LiSb3O4Cl2 (Amm2)

The starting structure is a calculated one, made by putting other elements into a structure from the Materials Project or the Crystallography Open Database and relaxing it with the learned potential PET-OMat.

How was it computed?
We optimised the atoms and lattice with plane-wave HSE06 in our DFT code, keeping the symmetry. For comparison we relaxed it with r2SCAN (our DFT code), the machine-learned potential SevenNet-l3i5+D3(BJ) and r2SCAN+D4 (our DFT code).

Computing times, on virtual CPUs of a shared AMD EPYC server
Method | k-points | One run
HSE06 (our DFT code) | 5×6×6 | 62 s on 4 CPUs
r2SCAN (our DFT code) | 5×6×6 | 77 s on 1 CPU
r2SCAN+D4 (our DFT code) | 5×6×6 | 33 s on 1 CPU
rMGGAC (VASP) | 5×6×6 | not given
B1WC (VASP) | 3×3×3 | not given
SevenNet-l3i5+D3(BJ) | n/a | under 1 s on 1 CPU
One run is the wall time to compute the 10-atom cell from scratch, at fixed geometry with those k-points, plus any analysis of its bands, orbitals and charges, which differs between methods. Semilocal runs correct the energies, forces and stresses of B1WC (VASP) for a coarse k-mesh, and a single run's time leaves them out.

Spin-orbit coupling is left out of the properties listed below, though the crystal holds Sb.

Where are the atoms?
The crystal is orthorhombic (Amm2). Its primitive cell in extended XYZ format, in Å:
10
Lattice="5.2817 0 0 0 2.6457 5.9124 0 -2.6457 5.9124" pbc="T T T"
Li 0 0 0.026
O 3.927 1.284 6.69
O 1.355 -1.284 6.69
O 1.355 1.284 6.69
O 3.927 -1.284 6.69
Cl 0 0 3.575
Cl 2.641 0 9.656
Sb 0 0 7.776
Sb 2.641 0 5.586
Sb 2.641 0 1.844

What does the calculation predict?
Property | HSE06 | r2SCAN | SevenNet-l3i5+D3(BJ) | r2SCAN+D4
Band gap (eV) | 2.94 | 2.37 | n/a | 2.39
Formation energy (eV/atom) | −1.351 | −1.488 | −1.485 | −1.533
Volume per atom (Å³) | 16.52 | 16.54 | 16.14 | 16.27
Mean static permittivity | n/a | n/a | n/a | 35.4
Bulk modulus (GPa) | 50 | 57 | 56 | n/a
Harmonic-mean electron mass (m_e) | n/a | 0.571 | n/a | 0.569
Harmonic-mean hole mass (m_e) | n/a | 0.90 | n/a | 0.86
Mean electronic permittivity | n/a | n/a | n/a | 5.20

In HSE06 the gap is indirect.

What is known of its stability?
At 0 K, PBEsol in our DFT code finds no imaginary vibration at the zone centre.